Relaxed structures: MgSiO3

The crystal structure of MgSiO3 was changed from Pbcn to Pnma or C2/c. The composition was held, and the atoms and the lattice relaxed within each structure's symmetry.

MgSiO3 (Pnma), relaxed in LDA (VASP):
{"group": "Pnma", "cell": {"a": 4.909, "b": 6.863, "c": 4.748}, "sites": [["Mg", "4c", 0.0583, 0.25, 0.9845], ["O", "4c", 0.0356, 0.75, 0.6053], ["O", "8d", 0.2006, 0.5544, 0.1953], ["Si", "4b", 0, 0, 0.5]]}

MgSiO3 (C2/c), relaxed in LDA (VASP):
{"group": "C2/c", "cell": {"a": 10.002, "b": 8.616, "c": 5.27, "beta": 112.43}, "sites": [["Mg", "4e", 0, 0.0952, 0.75], ["Mg", "4e", 0, 0.2633, 0.25], ["O", "8f", 0.1169, 0.0927, 0.1645], ["O", "8f", 0.1221, 0.2491, 0.6589], ["O", "8f", 0.1498, 0.4674, 0.377], ["Si", "8f", 0.2083, 0.4088, 0.7028]]}
